Relaxed structures: TaW2MoP4

Biaxial strain was applied to TaW2MoP4 in the (001) plane. Positive strain is tensile. Indices refer to the conventional cell of the ordered crystal (Cm). The atoms and the rest of the lattice relaxed, so that the only stress is the imposed one.

TaW2MoP4 (Cm), -0.8% biaxial strain in the (001) plane, relaxed in PBEsol (VASP):
{"group": "Cm", "cell": {"a": 13.931, "b": 3.195, "c": 5.628, "beta": 113.33}, "sites": [["Mo", "2a", 0.5, 0.5, 0], ["P", "2a", 0.1226, 0, 0.7933], ["P", "2a", 0.1242, 0.5, 0.2887], ["P", "2a", 0.3762, 0.5, 0.5417], ["P", "2a", 0.377, 0, 0.0466], ["Ta", "2a", 0.2501, 0.5, 0.7486], ["W", "2a", 0.0002, 0.5, 0.4988], ["W", "2a", 0.2498, 0, 0.2489]]}

TaW2MoP4 (Cm), +0.8% biaxial strain in the (001) plane, relaxed in PBEsol (VASP):
{"group": "Cm", "cell": {"a": 14.066, "b": 3.247, "c": 5.58, "beta": 112.87}, "sites": [["Mo", "2a", 0.4999, 0.5, 0.0006], ["P", "2a", 0.1231, 0.5, 0.2912], ["P", "2a", 0.1238, 0, 0.7882], ["P", "2a", 0.3759, 0, 0.0391], ["P", "2a", 0.3773, 0.5, 0.5465], ["Ta", "2a", 0.2498, 0, 0.2502], ["W", "2a", 0.2503, 0.5, 0.7508], ["W", "2a", 0.4999, 0, 0.5001]]}

TaW2MoP4 (Cm), +1.6% biaxial strain in the (001) plane, relaxed in PBEsol (VASP):
{"group": "Cm", "cell": {"a": 14.088, "b": 3.272, "c": 5.558, "beta": 112.23}, "sites": [["Mo", "2a", 0.4998, 0.5, 0.0008], ["P", "2a", 0.1231, 0.5, 0.2905], ["P", "2a", 0.1237, 0, 0.7876], ["P", "2a", 0.3759, 0, 0.0387], ["P", "2a", 0.3773, 0.5, 0.5457], ["Ta", "2a", 0.2498, 0, 0.251], ["W", "2a", 0.2503, 0.5, 0.7516], ["W", "2a", 0.5, 0, 0.5008]]}

TaW2MoP4 (Cm), +1.6% biaxial strain in the (001) plane, other dimensions held, relaxed in PBEsol (VASP):
{"group": "Cm", "cell": {"a": 14.149, "b": 3.272, "c": 5.617, "beta": 112.73}, "sites": [["Mo", "2a", 0.4999, 0.5, 0.0005], ["P", "2a", 0.1231, 0.5, 0.2913], ["P", "2a", 0.1237, 0, 0.788], ["P", "2a", 0.3758, 0, 0.0391], ["P", "2a", 0.3774, 0.5, 0.5464], ["Ta", "2a", 0.2498, 0, 0.2502], ["W", "2a", 0.2503, 0.5, 0.751], ["W", "2a", 0.4999, 0, 0.5002]]}
